Relaxed structures: InSiTe3

One point defect at a time was put into a sheet of InSiTe3: In-on-Si antisite; Te vacancy. The perfect cell has 30 atoms. Its lattice was held, and the atoms relaxed.

A sheet of InSiTe3, relaxed in r2SCAN+SOC:
30
Lattice="10.6748 6.1631 0 -10.6748 6.1631 0 0 0 16.8865" pbc="T T F"
Te 2.356 2.082 6.554
Te -1.202 4.081 6.554
Te 5.914 4.081 6.554
Te -4.712 6.163 6.554
Te 2.404 6.163 6.554
Te 9.521 6.163 6.554
Te -1.202 8.245 6.554
Te 5.914 8.245 6.554
Te 2.356 10.244 6.554
Si -7.117 6.163 7.287
Si 0 6.163 7.287
Si 7.117 6.163 7.287
In 0 2.054 8.443
In -3.558 4.109 8.443
In 3.558 4.109 8.443
In -3.558 8.217 8.443
In 3.558 8.217 8.443
In 0 10.272 8.443
Si -7.117 6.163 9.6
Si 0 6.163 9.6
Si 7.117 6.163 9.6
Te -2.356 2.082 10.332
Te -5.914 4.081 10.332
Te 1.202 4.081 10.332
Te -9.521 6.163 10.332
Te -2.404 6.163 10.332
Te 4.712 6.163 10.332
Te -5.914 8.245 10.332
Te 1.202 8.245 10.332
Te -2.356 10.244 10.332

A neutral In-on-Si antisite in a sheet of InSiTe3, 30-atom cell, relaxed in r2SCAN:
30
Lattice="10.6664 6.1583 0 -10.6664 6.1583 0 0 0 16.8865" pbc="T T F"
Te -1.198 4.083 6.495
Te 5.909 4.077 6.532
Te 2.397 6.158 6.495
Te 9.514 6.158 6.532
Te -1.198 8.234 6.495
Te 5.909 8.24 6.532
Te 2.357 2.076 6.558
Te -4.714 6.158 6.558
Te 2.357 10.241 6.558
Si 0 6.158 7.233
Si -7.111 6.158 7.31
Si 7.111 6.158 7.312
In -0.025 2.058 8.421
In -3.539 4.087 8.421
In 3.563 4.129 8.421
In -3.539 8.23 8.421
In 3.563 8.187 8.421
In -0.025 10.259 8.421
Si 0 6.158 9.545
Si -7.111 6.158 9.622
In 7.111 6.158 9.856
Te -5.905 4.069 10.335
Te 1.202 4.077 10.294
Te -9.524 6.158 10.335
Te -2.404 6.158 10.294
Te -5.905 8.248 10.335
Te 1.202 8.24 10.294
Te -2.208 2.334 10.418
Te 4.416 6.158 10.418
Te -2.208 9.983 10.418

A neutral In-on-Si antisite in a sheet of InSiTe3, 30-atom cell, relaxed in PBEsol:
30
Lattice="10.5382 6.0843 0 -10.5382 6.0843 0 0 0 16.8865" pbc="T T F"
Te -1.195 4.015 6.49
Te 5.83 4.014 6.533
Te 2.39 6.084 6.49
Te 9.416 6.084 6.533
Te -1.195 8.154 6.49
Te 5.83 8.154 6.533
Te 2.316 2.072 6.553
Te -4.633 6.084 6.553
Te 2.316 10.096 6.553
Si 0 6.084 7.237
Si -7.025 6.084 7.311
Si 7.025 6.084 7.342
In -0.027 2.03 8.411
In -3.497 4.034 8.411
In 3.524 4.081 8.411
In -3.497 8.135 8.411
In 3.524 8.088 8.411
In -0.027 10.138 8.411
Si -7.025 6.084 9.625
Si 0 6.084 9.551
In 7.025 6.084 9.887
Te -5.818 3.993 10.334
Te 1.204 3.999 10.291
Te -9.441 6.084 10.334
Te -2.408 6.084 10.291
Te -5.818 8.176 10.334
Te 1.204 8.17 10.291
Te -2.167 2.33 10.425
Te 4.335 6.084 10.425
Te -2.167 9.838 10.425
